Relaxed structures: AlMoN2

In AlMoN2, every Mo atom was replaced by Zr, Ru or W. Each began in the structure of AlMoN2, and the atoms and the lattice relaxed within its symmetry.

AlZrN2 (R-3m), held on the lattice of AlMoN2, relaxed in PBEsol (VASP):
{"group": "R-3m", "cell": {"a": 2.833, "c": 15.522}, "sites": [["Al", "3b", 0, 0, 0.5], ["N", "6c", 0, 0, 0.2381], ["Zr", "3a", 0, 0, 0]]}
